Relaxed structures: La2Ir4InGa3

In La2Ir4InGa3, one In atom in 4 was replaced by Tl or Pb. All runs used one cell of 40 atoms, in which the atoms and the lattice relaxed.

La2Ir4InGa3 (P-4m2), relaxed in PBEsol:
{"group": "P-4m2", "cell": {"a": 4.285, "c": 10.48}, "sites": [["Ga", "1d", 0, 0, 0.5], ["Ga", "2g", 0, 0.5, 0.88], ["In", "1c", 0.5, 0.5, 0.5], ["Ir", "1a", 0, 0, 0], ["Ir", "1b", 0.5, 0.5, 0], ["Ir", "2g", 0, 0.5, 0.6446], ["La", "2g", 0, 0.5, 0.2334]]}

La2Ir4InGa3 (P-4m2), relaxed in HSE06:
{"group": "P-4m2", "cell": {"a": 4.329, "c": 10.454}, "sites": [["Ga", "1d", 0, 0, 0.5], ["Ga", "2g", 0, 0.5, 0.8816], ["In", "1c", 0.5, 0.5, 0.5], ["Ir", "1a", 0, 0, 0], ["Ir", "1b", 0.5, 0.5, 0], ["Ir", "2g", 0, 0.5, 0.6435], ["La", "2g", 0, 0.5, 0.2324]]}

La2Ir4InGa3 (P-4m2), relaxed in HISS:
{"group": "P-4m2", "cell": {"a": 4.323, "c": 10.395}, "sites": [["Ga", "1d", 0, 0, 0.5], ["Ga", "2g", 0, 0.5, 0.8821], ["In", "1c", 0.5, 0.5, 0.5], ["Ir", "1a", 0, 0, 0], ["Ir", "1b", 0.5, 0.5, 0], ["Ir", "2g", 0, 0.5, 0.643], ["La", "2g", 0, 0.5, 0.2326]]}

Tl substituting for In in La2Ir4InGa3 (P-4m2), 1 in 4, relaxed in r2SCAN:
{"group": "I-4m2", "cell": {"a": 8.668, "c": 20.978}, "sites": [["Ga", "8h", 0.2479, 0.2521, 0.75], ["Ga", "8i", 0, 0.2499, 0.0592], ["Ga", "8i", 0, 0.2504, 0.5592], ["In", "2d", 0, 0.5, 0.75], ["In", "4e", 0, 0, 0.2511], ["Ir", "2a", 0, 0, 0], ["Ir", "2b", 0, 0, 0.5], ["Ir", "4f", 0, 0.5, 0.0002], ["Ir", "8g", 0.2499, 0.2499, 0.5], ["Ir", "8i", 0, 0.246, 0.1776], ["Ir", "8i", 0, 0.2506, 0.6778], ["La", "8i", 0, 0.2482, 0.8833], ["La", "8i", 0, 0.25, 0.3838], ["Tl", "2c", 0, 0.5, 0.25]]}

Tl substituting for In in La2Ir4InGa3 (P-4m2), 1 in 4, relaxed in PBEsol:
{"group": "I-4m2", "cell": {"a": 8.578, "c": 20.977}, "sites": [["Ga", "8h", 0.2482, 0.2518, 0.75], ["Ga", "8i", 0, 0.2498, 0.0598], ["Ga", "8i", 0, 0.2503, 0.5598], ["In", "2d", 0, 0.5, 0.75], ["In", "4e", 0, 0, 0.2513], ["Ir", "2a", 0, 0, 0], ["Ir", "2b", 0, 0, 0.5], ["Ir", "4f", 0, 0.5, 0.0003], ["Ir", "8g", 0.25, 0.25, 0.5], ["Ir", "8i", 0, 0.2458, 0.1772], ["Ir", "8i", 0, 0.2508, 0.6773], ["La", "8i", 0, 0.2485, 0.8832], ["La", "8i", 0, 0.2501, 0.3837], ["Tl", "2c", 0, 0.5, 0.25]]}

Tl substituting for In in La2Ir4InGa3 (P-4m2), 1 in 4, relaxed in HSE06:
{"group": "I-4m2", "cell": {"a": 8.666, "c": 20.92}, "sites": [["Ga", "8h", 0.2482, 0.2518, 0.75], ["Ga", "8i", 0, 0.2499, 0.059], ["Ga", "8i", 0, 0.2503, 0.5591], ["In", "2d", 0, 0.5, 0.75], ["In", "4e", 0, 0, 0.251], ["Ir", "2a", 0, 0, 0], ["Ir", "2b", 0, 0, 0.5], ["Ir", "4f", 0, 0.5, 0.0002], ["Ir", "8g", 0.2499, 0.2499, 0.5], ["Ir", "8i", 0, 0.2463, 0.1777], ["Ir", "8i", 0, 0.2506, 0.678], ["La", "8i", 0, 0.2481, 0.8837], ["La", "8i", 0, 0.25, 0.3841], ["Tl", "2c", 0, 0.5, 0.25]]}

Tl substituting for In in La2Ir4InGa3 (P-4m2), 1 in 4, relaxed in HISS:
{"group": "I-4m2", "cell": {"a": 8.657, "c": 20.796}, "sites": [["Ga", "8h", 0.2482, 0.2518, 0.75], ["Ga", "8i", 0, 0.2499, 0.0587], ["Ga", "8i", 0, 0.2503, 0.5588], ["In", "2d", 0, 0.5, 0.75], ["In", "4e", 0, 0, 0.2509], ["Ir", "2a", 0, 0, 0], ["Ir", "2b", 0, 0, 0.5], ["Ir", "4f", 0, 0.5, 0.0001], ["Ir", "8g", 0.2499, 0.2499, 0.5], ["Ir", "8i", 0, 0.2465, 0.1779], ["Ir", "8i", 0, 0.2504, 0.6783], ["La", "8i", 0, 0.2482, 0.8836], ["La", "8i", 0, 0.25, 0.384], ["Tl", "2c", 0, 0.5, 0.25]]}

Pb substituting for In in La2Ir4InGa3 (P-4m2), 1 in 4, relaxed in r2SCAN:
{"group": "I-4m2", "cell": {"a": 8.681, "c": 20.952}, "sites": [["Ga", "8h", 0.2464, 0.2536, 0.75], ["Ga", "8i", 0, 0.2494, 0.0595], ["Ga", "8i", 0, 0.2507, 0.559], ["In", "2d", 0, 0.5, 0.75], ["In", "4e", 0, 0, 0.2509], ["Ir", "2a", 0, 0, 0], ["Ir", "2b", 0, 0, 0.5], ["Ir", "4f", 0, 0.5, 0.0007], ["Ir", "8g", 0.2499, 0.2499, 0], ["Ir", "8i", 0, 0.2467, 0.1781], ["Ir", "8i", 0, 0.2505, 0.6777], ["La", "8i", 0, 0.2491, 0.3837], ["La", "8i", 0, 0.2492, 0.8835], ["Pb", "2c", 0, 0.5, 0.25]]}

Pb substituting for In in La2Ir4InGa3 (P-4m2), 1 in 4, relaxed in PBEsol:
{"group": "I-4m2", "cell": {"a": 8.593, "c": 20.945}, "sites": [["Ga", "8h", 0.2465, 0.2535, 0.75], ["Ga", "8i", 0, 0.2493, 0.0602], ["Ga", "8i", 0, 0.2508, 0.5595], ["In", "2d", 0, 0.5, 0.75], ["In", "4e", 0, 0, 0.2514], ["Ir", "2a", 0, 0, 0], ["Ir", "2b", 0, 0, 0.5], ["Ir", "4f", 0, 0.5, 0.0009], ["Ir", "8g", 0.2498, 0.2498, 0], ["Ir", "8i", 0, 0.2461, 0.1778], ["Ir", "8i", 0, 0.251, 0.6771], ["La", "8i", 0, 0.2492, 0.3837], ["La", "8i", 0, 0.2494, 0.8834], ["Pb", "2c", 0, 0.5, 0.25]]}

Pb substituting for In in La2Ir4InGa3 (P-4m2), 1 in 4, relaxed in HSE06:
{"group": "I-4m2", "cell": {"a": 8.678, "c": 20.89}, "sites": [["Ga", "8h", 0.2467, 0.2533, 0.75], ["Ga", "8i", 0, 0.2494, 0.0593], ["Ga", "8i", 0, 0.2506, 0.5588], ["In", "2d", 0, 0.5, 0.75], ["In", "4e", 0, 0, 0.2507], ["Ir", "2a", 0, 0, 0], ["Ir", "2b", 0, 0, 0.5], ["Ir", "4f", 0, 0.5, 0.0007], ["Ir", "8g", 0.2499, 0.2499, 0], ["Ir", "8i", 0, 0.2474, 0.1783], ["Ir", "8i", 0, 0.2504, 0.6779], ["La", "8i", 0, 0.2491, 0.3839], ["La", "8i", 0, 0.2493, 0.8839], ["Pb", "2c", 0, 0.5, 0.25]]}

Pb substituting for In in La2Ir4InGa3 (P-4m2), 1 in 4, relaxed in HISS:
{"group": "I-4m2", "cell": {"a": 8.669, "c": 20.765}, "sites": [["Ga", "8h", 0.2467, 0.2533, 0.75], ["Ga", "8i", 0, 0.2494, 0.059], ["Ga", "8i", 0, 0.2506, 0.5585], ["In", "2d", 0, 0.5, 0.75], ["In", "4e", 0, 0, 0.2506], ["Ir", "2a", 0, 0, 0], ["Ir", "2b", 0, 0, 0.5], ["Ir", "4f", 0, 0.5, 0.0007], ["Ir", "8g", 0.2499, 0.2499, 0], ["Ir", "8i", 0, 0.2475, 0.1785], ["Ir", "8i", 0, 0.2503, 0.6782], ["La", "8i", 0, 0.2491, 0.3837], ["La", "8i", 0, 0.2494, 0.8839], ["Pb", "2c", 0, 0.5, 0.25]]}
